MoPd3 (P4/mmm)

MoPd3 was built from MoPt3 (P4/mmm) by replacing Pt by Pd.

r2SCAN: meta-GGA DFT (VASP), gave the structure
HSE06: hybrid DFT (VASP), relaxed for itself
PBEsol: plane-wave DFT (VASP), relaxed for itself
PET-OMat-S: machine-learned potential, relaxed for itself

Computing times, on virtual CPUs of a shared Intel Xeon server
Method | k-points | One run
r2SCAN (VASP) | 14×14×5 | not given
r2SCAN (GPAW) | 14×14×5 | 5.3 min on 4 CPUs
PBEsol (VASP) | 14×14×5 | not given
r2SCAN+SOC (VASP) | 14×14×5 | not given
rSCAN (VASP) | 14×14×5 | not given
r2SCAN-L (VASP) | 14×14×5 | not given
HSE06 (VASP) | 12×12×4 | not given
RPA@PBEsol (VASP) | n/a | not given
PET-OMat-S | n/a | under 1 s on 1 CPU
PBEsol+DMFT (w2dynamics) | 20×20×8 | not given
One run is the wall time to compute the 4-atom cell from scratch, at fixed geometry with those k-points, plus any analysis of its bands, orbitals and charges, which differs between methods. HSE06 (VASP) takes its exact exchange from every second k-point along each axis. The RPA's time for a cell covers about twenty starts of its program, on the primitive cell and several k-meshes, which count as one run. DMFT's k-points and times are for primitive cells, which can have fewer atoms, and one run covers its bands and all the iterations of its loop.

HSE06 tends to make a metal's bands too wide and its moments too large, so a GGA is often nearer to measurement. The density of states is a broadened average over interpolated bands, and can be 20% or more from the value at the Fermi level itself.

data_MoPd3
_symmetry_space_group_name_H-M 'P4/mmm'
_symmetry_Int_Tables_number 123
_cell_length_a 2.739
_cell_length_b 2.739
_cell_length_c 7.994
_cell_angle_alpha 90
_cell_angle_beta 90
_cell_angle_gamma 90
loop_
_atom_site_label
_atom_site_fract_x
_atom_site_fract_y
_atom_site_fract_z
Mo1 0 0 0
Pd1 0 0 0.5
Pd2 0.5 0.5 0.2431

At 0 K, PBEsol finds no imaginary vibration at the zone centre, though PET-OMat-S finds it unstable, with imaginary vibration in a supercell of 64 atoms (down to 61i cm⁻¹). The RPA's numerical error is about 5 meV per atom in a crystal with a clear gap and 15 in one without, or at times three times that, so it doesn't resolve smaller differences. In RPA@PBEsol (VASP), at the r2SCAN geometry and so with some strain energy, this crystal's formation energy from the elements is −0.099 eV/atom.

Property | Method and value
Formation energy (eV/atom) | r2SCAN gives −0.081, HSE06 gives −0.106, PBEsol gives −0.109, PET-OMat-S gives −0.107
Volume per atom (Å³) | r2SCAN gives 14.99, HSE06 gives 14.90, PBEsol gives 14.59, PET-OMat-S gives 15.24
Bulk modulus (GPa) | r2SCAN gives 209, PBEsol gives 226, PET-OMat-S gives 177
Density of states at E_F (states/eV per atom) | r2SCAN gives 0.79, HSE06 gives 0.55, PBEsol gives 0.84
Shear modulus (GPa) | r2SCAN gives 81, PBEsol gives 91, PET-OMat-S gives 72
Debye temperature from elasticity (K) | r2SCAN gives 358, PBEsol gives 378, PET-OMat-S gives 338

It has no band gap in r2SCAN, and the states at the Fermi level are mainly Pd d and Mo d. It has none in HSE06 either. The force field EAM disagrees on the shear modulus, giving 33 GPa. Dynamical mean-field theory (PBEsol+DMFT in w2dynamics; U = 3.2 eV and J = 0.53 eV on Mo d; U = 5.1 eV and J = 0.7 eV on Pd d) describes the paramagnet at 600 K. Such results depend on U and J. The paramagnet is a Fermi liquid. It has a mass enhancement of 1.1 and no large unscreened d moment.